Relaxed structures: InGa3Se2S2

One point defect at a time was put into InGa3Se2S2: S vacancy (next to 3 Ga); S-on-Se antisite (site 1 of 2); Se vacancy (site 2 of 2). The perfect cell has 32 atoms. Its lattice was held, and the atoms relaxed.

A neutral S vacancy (next to 3 Ga) in InGa3Se2S2 (P3m1), 32-atom cell, relaxed in PBE+D3(BJ):
{"group": "P3m1", "cell": {"a": 7.499, "c": 15.909}, "sites": [["Ga", "1a", 0, 0, 0.67], ["Ga", "1b", "1/3", "2/3", 0.1632], ["Ga", "1b", "1/3", "2/3", 0.317], ["Ga", "3d", 0.3156, 0.1578, 0.1635], ["Ga", "3d", 0.3293, 0.1647, 0.3197], ["Ga", "3d", 0.5003, 0.0005, 0.6718], ["In", "1a", 0, 0, 0.8347], ["In", "3d", 0.5003, 0.0006, 0.8369], ["S", "1b", "1/3", "2/3", 0.9154], ["S", "3d", 0.3311, 0.1655, 0.9159], ["S", "3d", 0.501, 0.002, 0.1033], ["Se", "1a", 0, 0, 0.3979], ["Se", "1b", "1/3", "2/3", 0.5971], ["Se", "3d", 0.0011, 0.5006, 0.3929], ["Se", "3d", 0.3344, 0.1672, 0.5961]]}

A neutral S-on-Se antisite (site 1 of 2) in InGa3Se2S2 (P3m1), 32-atom cell, relaxed in PBE+D3(BJ):
{"group": "P3m1", "cell": {"a": 7.499, "c": 15.909}, "sites": [["Ga", "1a", 0, 0, 0.1674], ["Ga", "1a", 0, 0, 0.3214], ["Ga", "1c", "2/3", "1/3", 0.669], ["Ga", "3d", 0.0002, 0.5001, 0.1674], ["Ga", "3d", 0.0004, 0.5002, 0.3213], ["Ga", "3d", 0.1642, 0.3284, 0.6684], ["In", "1c", "2/3", "1/3", 0.8337], ["In", "3d", 0.1662, 0.3323, 0.8335], ["S", "1a", 0, 0, 0.6032], ["S", "1a", 0, 0, 0.9135], ["S", "1c", "2/3", "1/3", 0.1042], ["S", "3d", 0.0005, 0.5003, 0.9125], ["S", "3d", 0.1666, 0.3333, 0.104], ["Se", "1c", "2/3", "1/3", 0.3957], ["Se", "3d", 0.1665, 0.333, 0.3962], ["Se", "3d", 0.5002, 0.0003, 0.594]]}

A neutral Se vacancy (site 2 of 2) in InGa3Se2S2 (P3m1), 32-atom cell, relaxed in PBE+D3(BJ):
{"group": "P3m1", "cell": {"a": 7.499, "c": 15.909}, "sites": [["Ga", "1a", 0, 0, 0.6693], ["Ga", "1b", "1/3", "2/3", 0.1714], ["Ga", "1b", "1/3", "2/3", 0.3249], ["Ga", "3d", 0.0001, 0.5, 0.6677], ["Ga", "3d", 0.301, 0.1505, 0.324], ["Ga", "3d", 0.327, 0.1635, 0.1678], ["In", "1a", 0, 0, 0.8342], ["In", "3d", 0.5001, 0.0002, 0.8326], ["S", "1a", 0, 0, 0.0993], ["S", "1b", "1/3", "2/3", 0.9119], ["S", "3d", 0.0004, 0.5002, 0.1074], ["S", "3d", 0.3345, 0.1673, 0.9125], ["Se", "1b", "1/3", "2/3", 0.593], ["Se", "3d", 0.3318, 0.1659, 0.5931], ["Se", "3d", 0.5018, 0.0036, 0.395]]}
